Computed properties of Pb4Zn2Se5Te (P3m1)

Pb4Zn2Se5Te was built from Cd4Zn2Se5Te (P3m1; itself made from CdSe by substitution) by replacing Cd by Pb.

How was it computed?
The geometry is from r2SCAN (VASP, 450 eV cutoff) under symmetry constraints. Single-point runs followed with the hybrid HSE06 (VASP). Values from PBEsol (VASP) follow a separate relaxation.

Computing times, on virtual CPUs of a shared Intel Xeon server
Method | k-points | One run
r2SCAN (VASP) | 7×7×1 | not given
r2SCAN (GPAW) | 7×7×1 | 14 min on 8 CPUs
PBEsol (VASP) | 7×7×1 | not given
HSE06 (VASP) | 8×8×1 | not given
PBE0 (VASP) | 4×4×1 | not given
One run is the wall time to compute the 12-atom cell from scratch, at fixed geometry with those k-points, plus any analysis of its bands, orbitals and charges, which differs between methods. HSE06 (VASP) takes its exact exchange from every second k-point along each axis. Semilocal runs correct the energies, forces and stresses of PBE0 (VASP) for a coarse k-mesh, and a single run's time leaves them out.

The cell's proportions changed by 26% as it relaxed. A machine-learned potential finds that this structure, once disturbed, distorts and gains at least 67 meV per atom. Spin-orbit coupling is left out of the properties listed below, though the crystal holds Pb and Te.

Where are the atoms?
The crystal is trigonal (P3m1). Its primitive cell in extended XYZ format, in Å:
12
Lattice="4.1486 0 0 -2.0743 3.5928 0 0 0 26.9031" pbc="T T T"
Zn 2.074 1.198 14.033
Zn 0 2.395 17.178
Se 2.074 1.198 8.332
Se 0 2.395 3.357
Se 2.074 1.198 16.659
Se 0 2.395 13.415
Se 2.074 1.198 25.279
Pb 2.074 1.198 4.883
Pb 0 2.395 9.867
Pb 2.074 1.198 21.808
Pb 0 2.395 26.804
Te 0 2.395 20.027

What is known of its stability?
At 0 K, the machine-learned potential PET-MAD-S 1.6 finds a vibration that is very soft or unstable.

What does the calculation predict?
Method | Band gap (eV) | Formation energy (eV/atom) | Volume per atom (Å³) | Harmonic-mean electron mass (m_e)
r2SCAN | 0.67 | −0.527 | 33.42 | 0.614
HSE06 | 0.95 | n/a | n/a | n/a
PBEsol | 0.35 | −0.357 | 32.18 | 0.551

In r2SCAN the gap is indirect; the valence edge is mainly Se p. PBE0 typically makes a semiconductor's gap 0.5 eV too wide. The hybrid PBE0 in the program VASP disagrees on the band gap, giving 1.71 eV.